Relaxed structures from a DFT study of Pd on Ge's site in Ge (Fd-3m); neutral

They can include metastable forms, forms that only their symmetry keeps from distorting, and reference structures, such as a clean host or a free molecule. Many lattices were held, and may come from another functional.

A supercell with the defect (63 Ge and 1 Pd atoms), relaxed in r2SCAN:
64
Lattice="0 0 11.3609 0 -11.3609 0 11.3609 0 0" pbc="T T T"
Pd 0.71 -10.651 0.712
Ge 6.39 -10.651 0.714
Ge 3.539 -7.821 0.71
Ge 9.24 -7.821 0.718
Ge 0.71 -4.971 0.714
Ge 6.391 -4.971 0.714
Ge 3.541 -2.122 0.717
Ge 9.24 -2.121 0.71
Ge 10.682 -9.264 2.101
Ge 4.964 -9.233 2.132
Ge 2.128 -6.397 2.133
Ge 7.81 -6.39 2.138
Ge 4.971 -3.552 2.138
Ge 10.652 -3.545 2.132
Ge 2.097 -0.68 2.1
Ge 7.816 -0.709 2.132
Ge 3.539 -10.656 3.543
Ge 9.24 -10.648 3.544
Ge 0.704 -7.821 3.544
Ge 0.714 -2.121 3.544
Ge 6.39 -7.812 3.553
Ge 3.549 -4.971 3.553
Ge 9.232 -4.971 3.553
Ge 6.39 -2.129 3.553
Ge 2.128 -9.232 4.968
Ge 7.81 -9.227 4.975
Ge 4.97 -6.391 4.974
Ge 10.646 -6.39 4.975
Ge 2.134 -3.551 4.974
Ge 7.811 -3.55 4.973
Ge 4.971 -0.714 4.974
Ge 10.652 -0.709 4.969
Ge 0.71 -10.651 6.394
Ge 6.39 -10.651 6.394
Ge 3.549 -7.812 6.394
Ge 9.232 -7.813 6.395
Ge 0.71 -4.971 6.394
Ge 6.391 -4.971 6.394
Ge 3.549 -2.129 6.394
Ge 9.232 -2.129 6.394
Ge 4.971 -9.227 7.813
Ge 10.653 -9.233 7.82
Ge 2.135 -6.39 7.813
Ge 7.811 -6.391 7.815
Ge 10.646 -3.552 7.814
Ge 4.97 -3.55 7.815
Ge 2.128 -0.709 7.819
Ge 7.81 -0.714 7.814
Ge 9.241 -10.655 9.244
Ge 3.541 -10.648 9.243
Ge 0.714 -7.82 9.243
Ge 6.39 -7.813 9.236
Ge 3.549 -4.971 9.236
Ge 9.232 -4.971 9.237
Ge 0.707 -2.122 9.243
Ge 6.391 -2.129 9.236
Ge 2.099 -9.263 10.684
Ge 7.816 -9.233 10.656
Ge 4.971 -6.39 10.651
Ge 10.653 -6.396 10.657
Ge 7.81 -3.551 10.651
Ge 2.129 -3.546 10.656
Ge 4.965 -0.709 10.656
Ge 10.682 -0.68 10.685

A supercell with the defect (215 Ge and 1 Pd atoms), relaxed in r2SCAN:
216
Lattice="0 0 17.0413 0 -17.0413 0 17.0413 0 0" pbc="T T T"
Pd 0.587 -16.32 0.729
Ge 6.379 -16.338 0.703
Ge 12.088 -16.329 0.712
Ge 3.494 -13.535 0.722
Ge 9.235 -13.497 0.711
Ge 0.709 -10.655 0.717
Ge 6.377 -10.668 0.716
Ge 12.059 -10.639 0.72
Ge 3.554 -7.813 0.708
Ge 9.226 -7.807 0.715
Ge 14.912 -7.812 0.71
Ge 0.717 -4.971 0.7
Ge 6.394 -4.972 0.702
Ge 12.085 -4.959 0.711
Ge 3.545 -2.139 0.696
Ge 9.235 -2.127 0.706
Ge 14.969 -2.094 0.696
Ge 14.917 -13.479 0.773
Ge 2.074 -0.682 2.005
Ge 4.961 -14.912 2.129
Ge 10.661 -14.908 2.133
Ge 7.81 -12.075 2.131
Ge 13.474 -12.048 2.141
Ge 4.969 -9.231 2.132
Ge 10.64 -9.221 2.133
Ge 16.327 -9.231 2.136
Ge 2.129 -6.392 2.126
Ge 7.812 -6.382 2.127
Ge 13.49 -6.39 2.13
Ge 4.973 -3.556 2.122
Ge 16.332 -3.555 2.124
Ge 10.663 -3.536 2.128
Ge 7.81 -0.705 2.125
Ge 13.536 -0.681 2.128
Ge 16.404 -14.857 2.17
Ge 2.113 -12.077 2.152
Ge 3.491 -16.323 3.501
Ge 9.235 -16.33 3.544
Ge 6.387 -13.492 3.55
Ge 0.711 -7.811 3.549
Ge 6.394 -7.805 3.547
Ge 3.55 -4.967 3.54
Ge 9.234 -4.96 3.544
Ge 14.91 -4.971 3.549
Ge 0.693 -2.097 3.514
Ge 6.382 -2.125 3.537
Ge 12.097 -2.112 3.537
Ge 14.925 -16.267 3.552
Ge 12.07 -13.482 3.559
Ge 0.667 -13.421 3.619
Ge 3.55 -10.65 3.551
Ge 9.227 -10.648 3.552
Ge 14.902 -10.639 3.562
Ge 12.064 -7.804 3.552
Ge 2.134 -3.53 4.948
Ge 4.94 -0.706 4.941
Ge 2.112 -14.891 4.96
Ge 7.81 -14.911 4.967
Ge 13.48 -14.901 4.986
Ge 4.967 -12.071 4.971
Ge 10.643 -12.067 4.976
Ge 16.316 -12.014 5.026
Ge 2.126 -9.229 4.975
Ge 7.807 -9.227 4.972
Ge 13.483 -9.218 4.976
Ge 4.97 -6.387 4.968
Ge 10.647 -6.381 4.969
Ge 16.331 -6.389 4.969
Ge 7.808 -3.542 4.963
Ge 13.496 -3.541 4.966
Ge 10.662 -0.701 4.964
Ge 16.322 -0.686 4.955
Ge 0.709 -16.325 6.384
Ge 6.376 -16.326 6.372
Ge 12.062 -16.321 6.399
Ge 3.549 -13.492 6.388
Ge 9.226 -13.49 6.394
Ge 14.902 -13.479 6.4
Ge 6.389 -10.65 6.391
Ge 0.707 -10.619 6.422
Ge 12.069 -10.649 6.393
Ge 3.551 -7.809 6.386
Ge 9.231 -7.808 6.389
Ge 14.909 -7.805 6.395
Ge 0.704 -4.958 6.376
Ge 6.393 -4.967 6.382
Ge 12.072 -4.963 6.386
Ge 3.545 -2.123 6.382
Ge 9.235 -2.123 6.377
Ge 14.914 -2.119 6.383
Ge 4.968 -14.91 7.81
Ge 10.642 -14.909 7.82
Ge 16.327 -14.906 7.808
Ge 2.126 -12.069 7.811
Ge 7.806 -12.071 7.815
Ge 13.483 -12.067 7.823
Ge 4.967 -9.231 7.812
Ge 10.649 -9.228 7.813
Ge 16.327 -9.214 7.829
Ge 2.133 -6.385 7.803
Ge 7.809 -6.389 7.809
Ge 13.488 -6.383 7.81
Ge 4.972 -3.548 7.802
Ge 10.648 -3.545 7.805
Ge 16.331 -3.542 7.805
Ge 2.126 -0.703 7.807
Ge 7.808 -0.71 7.798
Ge 13.488 -0.702 7.806
Ge 3.553 -16.333 9.228
Ge 9.226 -16.326 9.234
Ge 14.913 -16.331 9.228
Ge 0.711 -13.494 9.23
Ge 6.392 -13.495 9.236
Ge 12.064 -13.49 9.237
Ge 3.55 -10.658 9.232
Ge 9.231 -10.652 9.233
Ge 14.909 -10.648 9.236
Ge 0.708 -7.808 9.233
Ge 6.391 -7.813 9.229
Ge 12.073 -7.81 9.231
Ge 3.554 -4.971 9.221
Ge 9.234 -4.969 9.226
Ge 14.913 -4.968 9.227
Ge 0.714 -2.13 9.226
Ge 6.397 -2.13 9.219
Ge 12.071 -2.126 9.224
Ge 2.128 -14.915 10.65
Ge 4.971 -6.393 10.648
Ge 16.33 -6.399 10.641
Ge 2.133 -3.555 10.641
Ge 7.813 -3.551 10.647
Ge 13.487 -3.549 10.644
Ge 4.978 -0.712 10.642
Ge 16.333 -0.71 10.648
Ge 7.81 -14.915 10.66
Ge 13.491 -14.912 10.652
Ge 4.969 -12.076 10.656
Ge 10.646 -12.072 10.66
Ge 16.33 -12.074 10.652
Ge 2.132 -9.24 10.656
Ge 7.809 -9.233 10.653
Ge 13.488 -9.232 10.658
Ge 10.65 -6.391 10.65
Ge 10.655 -0.712 10.655
Ge 0.719 -4.997 12.043
Ge 0.716 -16.341 12.072
Ge 6.391 -16.338 12.072
Ge 12.087 -16.33 12.083
Ge 3.547 -13.502 12.076
Ge 9.234 -13.498 12.081
Ge 14.91 -13.494 12.071
Ge 0.703 -10.666 12.083
Ge 6.392 -10.659 12.074
Ge 12.071 -10.656 12.079
Ge 3.554 -7.822 12.069
Ge 9.233 -7.815 12.072
Ge 14.913 -7.814 12.072
Ge 6.396 -4.976 12.065
Ge 12.073 -4.971 12.069
Ge 3.564 -2.141 12.052
Ge 9.235 -2.131 12.069
Ge 14.916 -2.136 12.064
Ge 16.325 -3.6 13.441
Ge 4.967 -14.92 13.492
Ge 10.663 -14.913 13.505
Ge 16.332 -14.918 13.49
Ge 2.132 -12.093 13.514
Ge 7.807 -12.079 13.499
Ge 13.496 -12.075 13.5
Ge 4.972 -9.24 13.493
Ge 10.648 -9.236 13.496
Ge 16.331 -9.235 13.499
Ge 2.133 -6.401 13.484
Ge 7.813 -6.394 13.49
Ge 13.486 -6.397 13.491
Ge 4.976 -3.556 13.485
Ge 10.655 -3.551 13.49
Ge 2.146 -0.732 13.473
Ge 7.814 -0.711 13.491
Ge 13.517 -0.716 13.51
Ge 0.733 -2.212 14.831
Ge 3.535 -16.343 14.913
Ge 9.235 -16.334 14.913
Ge 0.69 -13.525 14.948
Ge 6.381 -13.504 14.917
Ge 12.096 -13.504 14.928
Ge 3.545 -10.658 14.918
Ge 9.235 -10.664 14.918
Ge 14.913 -10.656 14.921
Ge 0.714 -7.815 14.911
Ge 6.397 -7.823 14.91
Ge 12.07 -7.815 14.914
Ge 3.566 -4.992 14.899
Ge 9.235 -4.971 14.91
Ge 14.916 -4.977 14.905
Ge 6.397 -2.136 14.905
Ge 12.079 -2.128 14.914
Ge 14.973 -16.346 14.953
Ge 7.81 -14.916 16.336
Ge 4.941 -12.098 16.335
Ge 10.662 -12.077 16.339
Ge 2.126 -9.233 16.339
Ge 7.808 -9.243 16.332
Ge 13.487 -9.233 16.339
Ge 4.98 -6.4 16.328
Ge 10.654 -6.387 16.329
Ge 16.333 -6.394 16.331
Ge 2.148 -3.573 16.308
Ge 7.814 -3.55 16.329
Ge 13.515 -3.534 16.324
Ge 16.502 -0.766 16.282
Ge 4.967 -0.723 16.319
Ge 10.66 -0.704 16.337
Ge 2.066 -15.027 16.374
Ge 13.536 -14.912 16.361
Ge 16.319 -12.081 16.356

A supercell with the defect (63 Ge and 1 Pd atoms), relaxed in HSE06 with r2SCAN's correction to the forces for the k-mesh:
64
Lattice="0 0 11.3504 0 -11.3504 0 11.3504 0 0" pbc="T T T"
Pd 0.71 -10.642 0.709
Ge 6.385 -10.642 0.709
Ge 3.539 -7.813 0.708
Ge 9.231 -7.813 0.709
Ge 0.71 -4.967 0.709
Ge 6.385 -4.967 0.709
Ge 3.539 -2.121 0.709
Ge 9.231 -2.121 0.708
Ge 4.961 -9.223 2.128
Ge 10.666 -9.247 2.103
Ge 2.126 -6.387 2.128
Ge 7.802 -6.383 2.134
Ge 4.965 -3.547 2.134
Ge 10.641 -3.543 2.128
Ge 2.102 -0.683 2.103
Ge 7.806 -0.707 2.128
Ge 3.539 -10.642 3.538
Ge 9.231 -10.641 3.538
Ge 0.71 -7.813 3.538
Ge 6.385 -7.805 3.545
Ge 3.547 -4.967 3.545
Ge 9.224 -4.967 3.545
Ge 0.711 -2.121 3.538
Ge 6.385 -2.128 3.545
Ge 2.126 -9.223 4.963
Ge 7.802 -9.217 4.967
Ge 4.965 -6.384 4.966
Ge 10.635 -6.383 4.967
Ge 2.132 -3.547 4.967
Ge 7.803 -3.546 4.966
Ge 4.965 -0.713 4.967
Ge 10.641 -0.707 4.963
Ge 0.71 -10.642 6.384
Ge 6.385 -10.642 6.384
Ge 3.547 -7.805 6.384
Ge 9.224 -7.805 6.384
Ge 0.71 -4.967 6.384
Ge 6.385 -4.967 6.384
Ge 3.547 -2.128 6.384
Ge 9.224 -2.128 6.384
Ge 4.965 -9.217 7.804
Ge 10.641 -9.223 7.808
Ge 2.132 -6.383 7.804
Ge 7.803 -6.384 7.804
Ge 4.965 -3.546 7.804
Ge 10.635 -3.547 7.804
Ge 2.126 -0.707 7.808
Ge 7.802 -0.713 7.804
Ge 3.539 -10.641 9.23
Ge 9.231 -10.642 9.23
Ge 0.711 -7.813 9.23
Ge 6.385 -7.805 9.222
Ge 3.547 -4.967 9.222
Ge 9.224 -4.967 9.222
Ge 0.71 -2.121 9.23
Ge 6.385 -2.128 9.222
Ge 7.806 -9.223 10.643
Ge 4.965 -6.383 10.637
Ge 10.641 -6.387 10.643
Ge 2.126 -3.543 10.643
Ge 7.802 -3.547 10.637
Ge 4.961 -0.707 10.643
Ge 2.102 -9.247 10.668
Ge 10.666 -0.683 10.668

A supercell with the defect (63 Ge and 1 Pd atoms), relaxed in PBEsol with r2SCAN's correction to the forces for the k-mesh:
64
Lattice="0 0 11.4023 0 -11.4023 0 11.4023 0 0" pbc="T T T"
Pd 0.714 -10.691 0.712
Ge 6.415 -10.691 0.712
Ge 3.552 -7.852 0.705
Ge 9.277 -7.852 0.719
Ge 0.714 -4.989 0.712
Ge 6.415 -4.989 0.712
Ge 3.552 -2.127 0.719
Ge 9.277 -2.127 0.705
Ge 4.98 -9.265 2.137
Ge 10.733 -9.308 2.095
Ge 2.135 -6.42 2.137
Ge 7.838 -6.412 2.143
Ge 4.988 -3.563 2.143
Ge 10.691 -3.555 2.137
Ge 2.093 -0.668 2.095
Ge 7.845 -0.71 2.137
Ge 3.552 -10.698 3.55
Ge 9.277 -10.684 3.55
Ge 0.707 -7.852 3.55
Ge 6.415 -7.842 3.561
Ge 3.563 -4.99 3.561
Ge 9.267 -4.989 3.561
Ge 0.721 -2.127 3.55
Ge 6.415 -2.137 3.561
Ge 2.135 -9.265 4.982
Ge 7.838 -9.259 4.99
Ge 4.987 -6.414 4.989
Ge 10.685 -6.412 4.99
Ge 2.141 -3.563 4.99
Ge 7.839 -3.562 4.989
Ge 4.988 -0.716 4.99
Ge 10.691 -0.71 4.982
Ge 0.714 -10.691 6.413
Ge 6.415 -10.691 6.413
Ge 3.563 -7.842 6.413
Ge 9.267 -7.842 6.413
Ge 0.714 -4.989 6.413
Ge 6.415 -4.989 6.413
Ge 3.563 -2.137 6.413
Ge 9.267 -2.137 6.413
Ge 4.988 -9.259 7.839
Ge 10.691 -9.265 7.847
Ge 2.141 -6.412 7.839
Ge 7.839 -6.414 7.841
Ge 4.987 -3.562 7.841
Ge 10.685 -3.563 7.839
Ge 2.135 -0.71 7.847
Ge 7.838 -0.716 7.839
Ge 3.552 -10.684 9.275
Ge 9.277 -10.698 9.275
Ge 0.721 -7.852 9.275
Ge 6.415 -7.842 9.265
Ge 3.563 -4.989 9.265
Ge 9.267 -4.99 9.265
Ge 0.707 -2.127 9.275
Ge 6.415 -2.137 9.265
Ge 2.093 -9.308 10.735
Ge 7.845 -9.265 10.693
Ge 4.988 -6.412 10.686
Ge 10.691 -6.42 10.693
Ge 2.135 -3.555 10.693
Ge 7.838 -3.563 10.686
Ge 4.98 -0.71 10.693
Ge 10.733 -0.668 10.735
